Relaxed structures: InGaP2

Biaxial strain was applied to InGaP2 in the (0001) plane. Positive strain is tensile. The atoms and the rest of the lattice relaxed, so that the only stress is the imposed one.

InGaP2 (P3m1), relaxed in HSE06 (VASP):
{"group": "P3m1", "cell": {"a": 3.998, "c": 19.832}, "sites": [["Ga", "1a", 0, 0, 0.3425], ["Ga", "1a", 0, 0, 0.6577], ["Ga", "1c", "2/3", "1/3", 0.5002], ["In", "1a", 0, 0, 0.0005], ["In", "1c", "2/3", "1/3", 0.1764], ["In", "1c", "2/3", "1/3", 0.8248], ["P", "1a", 0, 0, 0.1284], ["P", "1a", 0, 0, 0.4626], ["P", "1a", 0, 0, 0.7771], ["P", "1c", "2/3", "1/3", 0.305], ["P", "1c", "2/3", "1/3", 0.6203], ["P", "1c", "2/3", "1/3", 0.9527]]}

InGaP2 (P3m1), relaxed in PBEsol (VASP):
{"group": "P3m1", "cell": {"a": 3.986, "c": 19.793}, "sites": [["Ga", "1a", 0, 0, 0.3428], ["Ga", "1a", 0, 0, 0.6574], ["Ga", "1c", "2/3", "1/3", 0.5002], ["In", "1a", 0, 0, 0.0007], ["In", "1c", "2/3", "1/3", 0.1769], ["In", "1c", "2/3", "1/3", 0.8247], ["P", "1a", 0, 0, 0.1285], ["P", "1a", 0, 0, 0.4626], ["P", "1a", 0, 0, 0.7765], ["P", "1c", "2/3", "1/3", 0.3055], ["P", "1c", "2/3", "1/3", 0.62], ["P", "1c", "2/3", "1/3", 0.9524]]}

InGaP2 (P3m1), relaxed in r2SCAN (VASP):
{"group": "P3m1", "cell": {"a": 4.0, "c": 19.872}, "sites": [["Ga", "1a", 0, 0, 0.3431], ["Ga", "1a", 0, 0, 0.6575], ["Ga", "1c", "2/3", "1/3", 0.5003], ["In", "1a", 0, 0, 0.0006], ["In", "1c", "2/3", "1/3", 0.1768], ["In", "1c", "2/3", "1/3", 0.8246], ["P", "1a", 0, 0, 0.1284], ["P", "1a", 0, 0, 0.4627], ["P", "1a", 0, 0, 0.7764], ["P", "1c", "2/3", "1/3", 0.3055], ["P", "1c", "2/3", "1/3", 0.62], ["P", "1c", "2/3", "1/3", 0.9524]]}

InGaP2 (P3m1), -3% biaxial strain in the (0001) plane, relaxed in HSE06 (VASP):
{"group": "P3m1", "cell": {"a": 3.882, "c": 20.146}, "sites": [["Ga", "1a", 0, 0, 0.344], ["Ga", "1a", 0, 0, 0.6578], ["Ga", "1c", "2/3", "1/3", 0.5011], ["In", "1a", 0, 0, 0.0021], ["In", "1c", "2/3", "1/3", 0.1786], ["In", "1c", "2/3", "1/3", 0.8257], ["P", "1a", 0, 0, 0.1274], ["P", "1a", 0, 0, 0.4618], ["P", "1a", 0, 0, 0.7748], ["P", "1c", "2/3", "1/3", 0.3049], ["P", "1c", "2/3", "1/3", 0.6188], ["P", "1c", "2/3", "1/3", 0.951]]}

InGaP2 (P3m1), -3% biaxial strain in the (0001) plane, relaxed in PBEsol (VASP):
{"group": "P3m1", "cell": {"a": 3.866, "c": 20.084}, "sites": [["Ga", "1a", 0, 0, 0.3443], ["Ga", "1a", 0, 0, 0.6575], ["Ga", "1c", "2/3", "1/3", 0.501], ["In", "1a", 0, 0, 0.0024], ["In", "1c", "2/3", "1/3", 0.1791], ["In", "1c", "2/3", "1/3", 0.8257], ["P", "1a", 0, 0, 0.1274], ["P", "1a", 0, 0, 0.4619], ["P", "1a", 0, 0, 0.7742], ["P", "1c", "2/3", "1/3", 0.3052], ["P", "1c", "2/3", "1/3", 0.6186], ["P", "1c", "2/3", "1/3", 0.9508]]}

InGaP2 (P3m1), -3% biaxial strain in the (0001) plane, relaxed in r2SCAN (VASP):
{"group": "P3m1", "cell": {"a": 3.879, "c": 20.144}, "sites": [["Ga", "1a", 0, 0, 0.3443], ["Ga", "1a", 0, 0, 0.6576], ["Ga", "1c", "2/3", "1/3", 0.5011], ["In", "1a", 0, 0, 0.0022], ["In", "1c", "2/3", "1/3", 0.179], ["In", "1c", "2/3", "1/3", 0.8255], ["P", "1a", 0, 0, 0.1275], ["P", "1a", 0, 0, 0.4619], ["P", "1a", 0, 0, 0.7742], ["P", "1c", "2/3", "1/3", 0.3053], ["P", "1c", "2/3", "1/3", 0.6187], ["P", "1c", "2/3", "1/3", 0.9508]]}

InGaP2 (P3m1), -1.5% biaxial strain in the (0001) plane, relaxed in HSE06 (VASP):
{"group": "P3m1", "cell": {"a": 3.942, "c": 19.964}, "sites": [["Ga", "1a", 0, 0, 0.3431], ["Ga", "1a", 0, 0, 0.6578], ["Ga", "1c", "2/3", "1/3", 0.5006], ["In", "1a", 0, 0, 0.0012], ["In", "1c", "2/3", "1/3", 0.1773], ["In", "1c", "2/3", "1/3", 0.8253], ["P", "1a", 0, 0, 0.128], ["P", "1a", 0, 0, 0.4622], ["P", "1a", 0, 0, 0.7761], ["P", "1c", "2/3", "1/3", 0.3049], ["P", "1c", "2/3", "1/3", 0.6197], ["P", "1c", "2/3", "1/3", 0.952]]}

InGaP2 (P3m1), -1.5% biaxial strain in the (0001) plane, relaxed in PBEsol (VASP):
{"group": "P3m1", "cell": {"a": 3.926, "c": 19.934}, "sites": [["Ga", "1a", 0, 0, 0.3435], ["Ga", "1a", 0, 0, 0.6574], ["Ga", "1c", "2/3", "1/3", 0.5006], ["In", "1a", 0, 0, 0.0015], ["In", "1c", "2/3", "1/3", 0.178], ["In", "1c", "2/3", "1/3", 0.8252], ["P", "1a", 0, 0, 0.128], ["P", "1a", 0, 0, 0.4623], ["P", "1a", 0, 0, 0.7753], ["P", "1c", "2/3", "1/3", 0.3054], ["P", "1c", "2/3", "1/3", 0.6193], ["P", "1c", "2/3", "1/3", 0.9516]]}

InGaP2 (P3m1), -1.5% biaxial strain in the (0001) plane, relaxed in r2SCAN (VASP):
{"group": "P3m1", "cell": {"a": 3.939, "c": 20.004}, "sites": [["Ga", "1a", 0, 0, 0.3437], ["Ga", "1a", 0, 0, 0.6575], ["Ga", "1c", "2/3", "1/3", 0.5007], ["In", "1a", 0, 0, 0.0014], ["In", "1c", "2/3", "1/3", 0.1779], ["In", "1c", "2/3", "1/3", 0.825], ["P", "1a", 0, 0, 0.128], ["P", "1a", 0, 0, 0.4623], ["P", "1a", 0, 0, 0.7753], ["P", "1c", "2/3", "1/3", 0.3054], ["P", "1c", "2/3", "1/3", 0.6193], ["P", "1c", "2/3", "1/3", 0.9516]]}

InGaP2 (P3m1), +1.5% biaxial strain in the (0001) plane, relaxed in HSE06 (VASP):
{"group": "P3m1", "cell": {"a": 4.062, "c": 19.645}, "sites": [["Ga", "1a", 0, 0, 0.3419], ["Ga", "1a", 0, 0, 0.6577], ["Ga", "1c", "2/3", "1/3", 0.4999], ["In", "1a", 0, 0, 0.9996], ["In", "1c", "2/3", "1/3", 0.1752], ["In", "1c", "2/3", "1/3", 0.8243], ["P", "1a", 0, 0, 0.1289], ["P", "1a", 0, 0, 0.463], ["P", "1a", 0, 0, 0.7782], ["P", "1c", "2/3", "1/3", 0.3051], ["P", "1c", "2/3", "1/3", 0.621], ["P", "1c", "2/3", "1/3", 0.9535]]}

InGaP2 (P3m1), +1.5% biaxial strain in the (0001) plane, relaxed in PBEsol (VASP):
{"group": "P3m1", "cell": {"a": 4.045, "c": 19.659}, "sites": [["Ga", "1a", 0, 0, 0.3421], ["Ga", "1a", 0, 0, 0.6574], ["Ga", "1c", "2/3", "1/3", 0.4999], ["In", "1a", 0, 0, 0.9999], ["In", "1c", "2/3", "1/3", 0.1757], ["In", "1c", "2/3", "1/3", 0.8243], ["P", "1a", 0, 0, 0.1289], ["P", "1a", 0, 0, 0.463], ["P", "1a", 0, 0, 0.7776], ["P", "1c", "2/3", "1/3", 0.3055], ["P", "1c", "2/3", "1/3", 0.6207], ["P", "1c", "2/3", "1/3", 0.9532]]}

InGaP2 (P3m1), +1.5% biaxial strain in the (0001) plane, relaxed in r2SCAN (VASP):
{"group": "P3m1", "cell": {"a": 4.059, "c": 19.748}, "sites": [["Ga", "1a", 0, 0, 0.3424], ["Ga", "1a", 0, 0, 0.6576], ["Ga", "1c", "2/3", "1/3", 0.5001], ["In", "1a", 0, 0, 0.9999], ["In", "1c", "2/3", "1/3", 0.1757], ["In", "1c", "2/3", "1/3", 0.8242], ["P", "1a", 0, 0, 0.1288], ["P", "1a", 0, 0, 0.4629], ["P", "1a", 0, 0, 0.7775], ["P", "1c", "2/3", "1/3", 0.3054], ["P", "1c", "2/3", "1/3", 0.6206], ["P", "1c", "2/3", "1/3", 0.9531]]}

InGaP2 (P3m1), +3% biaxial strain in the (0001) plane, relaxed in HSE06 (VASP):
{"group": "P3m1", "cell": {"a": 4.122, "c": 19.576}, "sites": [["Ga", "1a", 0, 0, 0.3414], ["Ga", "1a", 0, 0, 0.6578], ["Ga", "1c", "2/3", "1/3", 0.4997], ["In", "1a", 0, 0, 0.999], ["In", "1c", "2/3", "1/3", 0.1742], ["In", "1c", "2/3", "1/3", 0.8239], ["P", "1a", 0, 0, 0.1292], ["P", "1a", 0, 0, 0.4632], ["P", "1a", 0, 0, 0.7791], ["P", "1c", "2/3", "1/3", 0.305], ["P", "1c", "2/3", "1/3", 0.6215], ["P", "1c", "2/3", "1/3", 0.9541]]}

InGaP2 (P3m1), +3% biaxial strain in the (0001) plane, relaxed in PBEsol (VASP):
{"group": "P3m1", "cell": {"a": 4.105, "c": 19.532}, "sites": [["Ga", "1a", 0, 0, 0.3415], ["Ga", "1a", 0, 0, 0.6575], ["Ga", "1c", "2/3", "1/3", 0.4995], ["In", "1a", 0, 0, 0.9992], ["In", "1c", "2/3", "1/3", 0.1747], ["In", "1c", "2/3", "1/3", 0.8239], ["P", "1a", 0, 0, 0.1293], ["P", "1a", 0, 0, 0.4632], ["P", "1a", 0, 0, 0.7786], ["P", "1c", "2/3", "1/3", 0.3055], ["P", "1c", "2/3", "1/3", 0.6213], ["P", "1c", "2/3", "1/3", 0.954]]}

InGaP2 (P3m1), +3% biaxial strain in the (0001) plane, relaxed in r2SCAN (VASP):
{"group": "P3m1", "cell": {"a": 4.119, "c": 19.63}, "sites": [["Ga", "1a", 0, 0, 0.3417], ["Ga", "1a", 0, 0, 0.6578], ["Ga", "1c", "2/3", "1/3", 0.4998], ["In", "1a", 0, 0, 0.9992], ["In", "1c", "2/3", "1/3", 0.1746], ["In", "1c", "2/3", "1/3", 0.8239], ["P", "1a", 0, 0, 0.1292], ["P", "1a", 0, 0, 0.4631], ["P", "1a", 0, 0, 0.7786], ["P", "1c", "2/3", "1/3", 0.3053], ["P", "1c", "2/3", "1/3", 0.6212], ["P", "1c", "2/3", "1/3", 0.9539]]}

InGaP2 (P3m1), +3% biaxial strain in the (0001) plane, other dimensions held, relaxed in HSE06 (VASP):
{"group": "P3m1", "cell": {"a": 4.122, "c": 19.839}, "sites": [["Ga", "1a", 0, 0, 0.3418], ["Ga", "1a", 0, 0, 0.6581], ["Ga", "1c", "2/3", "1/3", 0.5], ["In", "1a", 0, 0, 0.9993], ["In", "1c", "2/3", "1/3", 0.1746], ["In", "1c", "2/3", "1/3", 0.8242], ["P", "1a", 0, 0, 0.1289], ["P", "1a", 0, 0, 0.4629], ["P", "1a", 0, 0, 0.7787], ["P", "1c", "2/3", "1/3", 0.3048], ["P", "1c", "2/3", "1/3", 0.6211], ["P", "1c", "2/3", "1/3", 0.9537]]}

InGaP2 (P3m1), +3% biaxial strain in the (0001) plane, other dimensions held, relaxed in PBEsol (VASP):
{"group": "P3m1", "cell": {"a": 4.105, "c": 19.793}, "sites": [["Ga", "1a", 0, 0, 0.3419], ["Ga", "1a", 0, 0, 0.6578], ["Ga", "1c", "2/3", "1/3", 0.4999], ["In", "1a", 0, 0, 0.9995], ["In", "1c", "2/3", "1/3", 0.175], ["In", "1c", "2/3", "1/3", 0.8241], ["P", "1a", 0, 0, 0.129], ["P", "1a", 0, 0, 0.463], ["P", "1a", 0, 0, 0.7782], ["P", "1c", "2/3", "1/3", 0.3052], ["P", "1c", "2/3", "1/3", 0.621], ["P", "1c", "2/3", "1/3", 0.9536]]}

InGaP2 (P3m1), +3% biaxial strain in the (0001) plane, other dimensions held, relaxed in r2SCAN (VASP):
{"group": "P3m1", "cell": {"a": 4.119, "c": 19.87}, "sites": [["Ga", "1a", 0, 0, 0.3421], ["Ga", "1a", 0, 0, 0.6581], ["Ga", "1c", "2/3", "1/3", 0.5001], ["In", "1a", 0, 0, 0.9994], ["In", "1c", "2/3", "1/3", 0.1749], ["In", "1c", "2/3", "1/3", 0.8241], ["P", "1a", 0, 0, 0.1289], ["P", "1a", 0, 0, 0.4629], ["P", "1a", 0, 0, 0.7782], ["P", "1c", "2/3", "1/3", 0.3051], ["P", "1c", "2/3", "1/3", 0.6209], ["P", "1c", "2/3", "1/3", 0.9535]]}
